Relaxed structures: GdO

In GdO, every Gd atom was replaced by Zn or Eu. Each began in the structure of GdO, and the atoms and the lattice relaxed within its symmetry.

GdO (R3m), spin-polarized, relaxed in PBEsol (VASP):
{"group": "R3m", "cell": {"a": 3.753, "c": 9.218}, "sites": [["Gd", "3a", 0, 0, 0.9996], ["O", "3a", 0, 0, 0.2504]]}

EuO (R3m), spin-polarized, not the ground state, relaxed in PBEsol (VASP):
{"group": "R3m", "cell": {"a": 3.8, "c": 9.371}, "sites": [["Eu", "3a", 0, 0, 0.9999], ["O", "3a", 0, 0, 0.7501]]}
